HfMoSb (I4/mmm)

The starting structure is a calculated one from the Alexandria database (agm001055541).

r2SCAN: meta-GGA DFT (our DFT code), gave the structure
PBEsol: plane-wave DFT (our DFT code), relaxed for itself
AM05+SOC: plane-wave DFT (VASP), at the r2SCAN geometry
PET-OMat-S: machine-learned potential, relaxed for itself

Computing times, on virtual CPUs of a shared AMD EPYC server
Method | k-points | One run
r2SCAN (our DFT code) | 9×9×9 | 70 s on 1 CPU
r2SCAN (VASP) | 9×9×9 | not given
PBEsol (our DFT code) | 9×9×9 | 45 s on 1 CPU
AM05+SOC (VASP) | 9×9×9 | not given
TPSS (VASP) | 9×9×9 | not given
OFR2 (VASP) | 9×9×9 | not given
HSE06 (our DFT code) | 9×9×9 | 50 s on 12 CPUs
PET-OMat-S | n/a | under 1 s on 1 CPU
One run is the wall time to compute the 6-atom cell from scratch, at fixed geometry with those k-points, plus any analysis of its bands, orbitals and charges, which differs between methods.

The density of states is a broadened average over interpolated bands, and can be 20% or more from the value at the Fermi level itself.

The crystal is tetragonal (I4/mmm). Its primitive cell in JSON:
{"lattice_angstrom": [[0.0, -4.3694, 0.0], [-4.3694, 0.0, 0.0], [-2.1847, 2.1847, -6.6308]], "species": ["Mo", "Mo", "Sb", "Sb", "Hf", "Hf"], "fractional": [[0.5, 0.0, 0.0], [0.0, 0.5, 0.0], [0.6385, 0.3615, 0.277], [0.3615, 0.6385, 0.723], [0.8683, 0.1317, 0.7367], [0.1317, 0.8683, 0.2633]]}

At 0 K, PBEsol finds no imaginary vibration at the zone centre.

Method | Formation energy (eV/atom) | Bulk modulus (GPa) | Density of states within 0.4 eV of E_F (states/eV per atom) | Shear modulus (GPa)
r2SCAN | −0.372 | n/a | 0.28 | n/a
PBEsol | −0.325 | 110 | 0.41 | 40
AM05+SOC | n/a | n/a | 0.38 | n/a
PET-OMat-S | −0.276 | 110 | n/a | 43